Relaxed structures: TaNb3N4

In TaNb3N4 at 3 GPa, every N atom was replaced by C, P or As. Each began in the structure of TaNb3N4, and the atoms and the lattice relaxed at 3 GPa within its symmetry.

TaNb3N4 (P21/m), at 3 GPa, relaxed in PBEsol (VASP):
{"group": "P2_1/m", "cell": {"a": 6.199, "b": 4.342, "c": 6.945, "beta": 116.49}, "sites": [["N", "2e", 0.0608, 0.75, 0.3753], ["N", "2e", 0.1676, 0.25, 0.1132], ["N", "2e", 0.3007, 0.75, 0.8528], ["N", "2e", 0.4126, 0.25, 0.6285], ["Nb", "2e", 0.2156, 0.75, 0.1317], ["Nb", "2e", 0.3288, 0.25, 0.8987], ["Nb", "2e", 0.4558, 0.75, 0.6203], ["Ta", "2e", 0.0709, 0.25, 0.3663]]}

TaNb3C4 (P21/m), at 3 GPa, relaxed in PBEsol (VASP):
{"group": "P2_1/m", "cell": {"a": 6.268, "b": 4.441, "c": 7.002, "beta": 116.55}, "sites": [["C", "2e", 0.062, 0.75, 0.3762], ["C", "2e", 0.1869, 0.25, 0.1264], ["C", "2e", 0.3106, 0.75, 0.8736], ["C", "2e", 0.4356, 0.25, 0.6236], ["Nb", "2e", 0.1878, 0.75, 0.1246], ["Nb", "2e", 0.3145, 0.25, 0.878], ["Nb", "2e", 0.4389, 0.75, 0.6268], ["Ta", "2e", 0.0622, 0.25, 0.3737]]}

TaNb3P4 (P21/m), at 3 GPa, relaxed in PBEsol (VASP):
{"group": "P2_1/m", "cell": {"a": 7.428, "b": 4.788, "c": 7.722, "beta": 114.15}, "sites": [["Nb", "2e", 0.1259, 0.25, 0.8789], ["Nb", "2e", 0.135, 0.75, 0.5954], ["Nb", "2e", 0.4178, 0.75, 0.0932], ["P", "2e", 0.0718, 0.75, 0.9036], ["P", "2e", 0.242, 0.25, 0.6351], ["P", "2e", 0.3748, 0.75, 0.4205], ["P", "2e", 0.48, 0.25, 0.1722], ["Ta", "2e", 0.2541, 0.25, 0.3292]]}

TaNb3As4 (P21/m), at 3 GPa, relaxed in PBEsol (VASP):
{"group": "P2_1/m", "cell": {"a": 7.711, "b": 4.812, "c": 7.949, "beta": 110.9}, "sites": [["As", "2e", 0.0626, 0.75, 0.4039], ["As", "2e", 0.0932, 0.25, 0.0511], ["As", "2e", 0.2358, 0.75, 0.8395], ["As", "2e", 0.3968, 0.25, 0.6917], ["Nb", "2e", 0.2529, 0.75, 0.1888], ["Nb", "2e", 0.4058, 0.25, 0.0261], ["Nb", "2e", 0.4395, 0.75, 0.5743], ["Ta", "2e", 0.1452, 0.25, 0.3833]]}
